Relaxed structures: AgZn2

Films of AgZn2 with (10-10) faces were cut to different thicknesses. Each has the bulk's composition, and bare surfaces. The in-plane lattice was held at the bulk's, and all atoms relaxed.

AgZn2 (P63/mmc), relaxed in r2SCAN:
{"group": "P6_3/mmc", "cell": {"a": 5.087, "c": 8.039}, "sites": [["Ag", "4f", "1/3", "2/3", 0.0625], ["Zn", "2a", 0, 0, 0], ["Zn", "6h", 0.1716, 0.3433, 0.75]]}

AgZn2 (P63/mmc), relaxed in PBEsol:
{"group": "P6_3/mmc", "cell": {"a": 5.055, "c": 7.96}, "sites": [["Ag", "4f", "1/3", "2/3", 0.0624], ["Zn", "2a", 0, 0, 0], ["Zn", "6h", 0.1718, 0.3436, 0.75]]}

The (10-10) surface of AgZn2 (P63/mmc), 4.4 Å film, relaxed in r2SCAN:
12
Lattice="5.0873 0 0 0 8.0374 0 0 0 16.0096" pbc="T T F"
Zn 2.544 2.009 6.442
Ag 0 0.572 6.71
Ag 0 3.447 6.71
Zn 1.222 6.028 6.961
Zn 3.866 6.028 6.961
Zn 2.544 0 8.005
Zn 2.544 4.019 8.005
Zn 1.222 2.009 9.049
Zn 3.866 2.009 9.049
Ag 0 4.59 9.3
Ag 0 7.466 9.3
Zn 2.544 6.028 9.568

The (10-10) surface of AgZn2 (P63/mmc), 4.4 Å film, relaxed in PBEsol:
12
Lattice="5.055 0 0 0 7.96 0 0 0 16.0096" pbc="T T F"
Zn 2.528 1.99 6.427
Ag 0 0.57 6.73
Ag 0 3.41 6.73
Zn 1.217 5.97 6.952
Zn 3.838 5.97 6.952
Zn 2.528 0 8.005
Zn 2.528 3.98 8.005
Zn 1.217 1.99 9.058
Zn 3.838 1.99 9.058
Ag 0 4.55 9.28
Ag 0 7.39 9.28
Zn 2.528 5.97 9.582

The (10-10) surface of AgZn2 (P63/mmc), 8.8 Å film, relaxed in r2SCAN:
24
Lattice="5.0873 0 0 0 8.0374 0 0 0 20.3891" pbc="T T F"
Zn 2.544 2.009 6.373
Ag 0 0.51 6.831
Ag 0 3.509 6.831
Zn 1.185 6.028 7.053
Zn 3.902 6.028 7.053
Zn 2.544 4.048 7.773
Zn 2.544 8.008 7.773
Zn 1.259 2.009 8.8
Zn 3.829 2.009 8.8
Zn 2.544 6.028 9.401
Ag 0 4.53 9.589
Ag 0 7.526 9.589
Ag 2.544 0.512 10.8
Ag 2.544 3.507 10.8
Zn 0 2.009 10.988
Zn 1.285 6.028 11.589
Zn 3.802 6.028 11.589
Zn 0 0.029 12.617
Zn 0 3.989 12.617
Zn 1.359 2.009 13.336
Zn 3.729 2.009 13.336
Ag 2.544 4.529 13.558
Ag 2.544 7.527 13.558
Zn 0 6.028 14.016

The (10-10) surface of AgZn2 (P63/mmc), 8.8 Å film, relaxed in PBEsol:
24
Lattice="5.055 0 0 0 7.96 0 0 0 20.3891" pbc="T T F"
Zn 2.528 1.99 6.359
Ag 0 0.515 6.85
Ag 0 3.465 6.85
Zn 1.18 5.97 7.048
Zn 3.875 5.97 7.048
Zn 2.528 4.005 7.793
Zn 2.528 7.935 7.793
Zn 1.252 1.99 8.818
Zn 3.803 1.99 8.818
Zn 2.528 5.97 9.402
Ag 0 4.485 9.579
Ag 0 7.455 9.579
Ag 2.528 0.505 10.81
Ag 2.528 3.475 10.81
Zn 0 1.99 10.988
Zn 1.276 5.97 11.571
Zn 3.779 5.97 11.571
Zn 0 0.025 12.596
Zn 0 3.955 12.596
Zn 1.348 1.99 13.342
Zn 3.707 1.99 13.342
Ag 2.528 4.495 13.539
Ag 2.528 7.445 13.539
Zn 0 5.97 14.03

The (10-10) surface of AgZn2 (P63/mmc), 13.1 Å film, relaxed in r2SCAN:
36
Lattice="5.0873 0 0 0 8.0374 0 0 0 24.7686" pbc="T T F"
Zn 2.544 2.009 6.356
Ag 0 0.504 6.804
Ag 0 3.515 6.804
Zn 1.2 6.028 6.98
Zn 3.887 6.028 6.98
Zn 2.544 4.059 7.768
Zn 2.544 7.997 7.768
Zn 1.276 2.009 8.769
Zn 3.812 2.009 8.769
Zn 2.544 6.028 9.411
Ag 0 4.537 9.56
Ag 0 7.519 9.56
Ag 2.544 0.495 10.934
Zn 0 2.009 10.886
Ag 2.544 3.524 10.934
Zn 1.322 6.028 11.613
Zn 3.765 6.028 11.613
Zn 0 0 12.384
Zn 0 4.019 12.384
Zn 1.322 2.009 13.155
Zn 3.765 2.009 13.155
Ag 2.544 4.514 13.834
Ag 2.544 7.542 13.834
Zn 0 6.028 13.883
Ag 0 0.518 15.209
Ag 0 3.501 15.209
Zn 2.544 2.009 15.357
Zn 1.276 6.028 16
Zn 3.812 6.028 16
Zn 2.544 0.04 17.001
Zn 2.544 3.979 17.001
Zn 1.2 2.009 17.789
Zn 3.887 2.009 17.789
Ag 0 4.522 17.965
Ag 0 7.534 17.965
Zn 2.544 6.028 18.412

The (10-10) surface of AgZn2 (P63/mmc), 13.1 Å film, relaxed in PBEsol:
36
Lattice="5.055 0 0 0 7.96 0 0 0 24.7686" pbc="T T F"
Zn 2.528 1.99 6.327
Ag 0 0.511 6.83
Ag 0 3.469 6.83
Zn 1.192 5.97 7
Zn 3.863 5.97 7
Zn 2.528 4.008 7.786
Zn 2.528 7.932 7.786
Zn 1.27 1.99 8.795
Zn 3.785 1.99 8.795
Zn 2.528 5.97 9.414
Ag 0 4.49 9.561
Ag 0 7.45 9.561
Ag 2.528 0.493 10.945
Zn 0 1.99 10.896
Ag 2.528 3.487 10.945
Zn 1.313 5.97 11.602
Zn 3.742 5.97 11.602
Zn 0 0 12.384
Zn 0 3.98 12.384
Zn 1.313 1.99 13.167
Zn 3.742 1.99 13.167
Ag 2.528 4.473 13.824
Ag 2.528 7.467 13.824
Zn 0 5.97 13.873
Ag 0 0.51 15.208
Ag 0 3.47 15.208
Zn 2.528 1.99 15.355
Zn 1.27 5.97 15.974
Zn 3.785 5.97 15.974
Zn 2.528 0.028 16.983
Zn 2.528 3.952 16.983
Zn 1.192 1.99 17.768
Zn 3.863 1.99 17.768
Ag 0 4.491 17.939
Ag 0 7.449 17.939
Zn 2.528 5.97 18.442
